Crystal record: Hg2Mn2STe3 (Pmmm)

Hg2Mn2STe3 was built from Pb2Sn2STe3 (Pmmm; itself made from PbSnTe2 by substitution) by replacing Pb by Hg, then replacing Sn by Mn.

The geometry is from r2SCAN (VASP, 500 eV cutoff) under symmetry constraints. Single-point runs followed with the hybrid HSE06 (VASP). Values from PBEsol (GPAW) follow a separate relaxation.

Computing times, on virtual CPUs of a shared Intel Xeon server
Method | k-points | One run
r2SCAN (VASP) | 10×7×5 | not given
PBEsol (GPAW) | 10×7×5 | 3.1 min on 8 CPUs
HSE06 (VASP) | 8×6×4 | not given
One run is the wall time to compute the 8-atom cell from scratch, at fixed geometry with those k-points, plus any analysis of its bands, orbitals and charges, which differs between methods. HSE06 (VASP) takes its exact exchange from every second k-point along each axis.

A machine-learned potential finds that this structure, once disturbed, distorts and gains at least 89 meV per atom. The formation energy's elemental references include antiferromagnetic fcc Mn and the S8 molecule. HSE06 tends to make a metal's bands too wide and its moments too large, so a GGA is often nearer to measurement. The density of states is a broadened average over interpolated bands, and can be 20% or more from the value at the Fermi level itself. The spins were started parallel, and another order may lie lower.

data_Hg2Mn2STe3
_symmetry_space_group_name_H-M 'Pmmm'
_symmetry_Int_Tables_number 47
_cell_length_a 4.066
_cell_length_b 5.999
_cell_length_c 8.308
_cell_angle_alpha 90
_cell_angle_beta 90
_cell_angle_gamma 90
loop_
_atom_site_label
_atom_site_fract_x
_atom_site_fract_y
_atom_site_fract_z
S1 0 0.5 0.5
Mn1 0.5 0.5 0.2873
Te1 0 0.5 0
Te2 0.5 0 0.258
Hg1 0 0 0
Hg2 0 0 0.5

Property | Method and value
Formation energy (eV/atom) | r2SCAN gives −0.292, PBEsol gives 0.024
Spin moment per atom (μB) | r2SCAN gives 1.23, HSE06 gives 1.23, PBEsol gives 1.18
Volume per atom (Å³) | r2SCAN gives 25.33, PBEsol gives 23.93
Density of states at E_F (states/eV per atom) | r2SCAN gives 0.29, HSE06 gives 0.18, PBEsol gives 0.40

It has no band gap in r2SCAN. It has none in HSE06 either. GAM in the program VASP disagrees on the volume per atom, giving 28.39 Å³.

At 0 K, the machine-learned potential MACE-MPA-0 finds it unstable, with imaginary vibration at the zone centre (down to 52i cm⁻¹).